Relaxed structures: Al4SbP3

In Al4SbP3, every Al atom was replaced by B, Ga or In. Each began in the structure of Al4SbP3, and the atoms and the lattice relaxed within its symmetry.

Al4SbP3 (P-43m), relaxed in PBE+D3(BJ) (CP2K):
{"group": "P-43m", "cell": {"a": 5.62}, "sites": [["Al", "4e", 0.2637, 0.2637, 0.2637], ["P", "3c", 0, 0.5, 0.5], ["Sb", "1a", 0, 0, 0]]}

In4SbP3 (P-43m), relaxed in PBE+D3(BJ) (CP2K):
{"group": "P-43m", "cell": {"a": 6.071}, "sites": [["In", "4e", 0.2623, 0.2623, 0.2623], ["P", "3c", 0, 0.5, 0.5], ["Sb", "1a", 0, 0, 0]]}

Ga4SbP3 (P-43m), held on the lattice of Al4SbP3, relaxed in PBEsol (Quantum ESPRESSO):
{"group": "P-43m", "cell": {"a": 5.635}, "sites": [["Ga", "4e", 0.2624, 0.2624, 0.2624], ["P", "3c", 0, 0.5, 0.5], ["Sb", "1a", 0, 0, 0]]}

Ga4SbP3 (P-43m), held on the lattice of Al4SbP3, relaxed in PBE (VASP):
{"group": "P-43m", "cell": {"a": 5.684}, "sites": [["Ga", "4e", 0.2624, 0.2624, 0.2624], ["P", "3c", 0, 0.5, 0.5], ["Sb", "1a", 0, 0, 0]]}
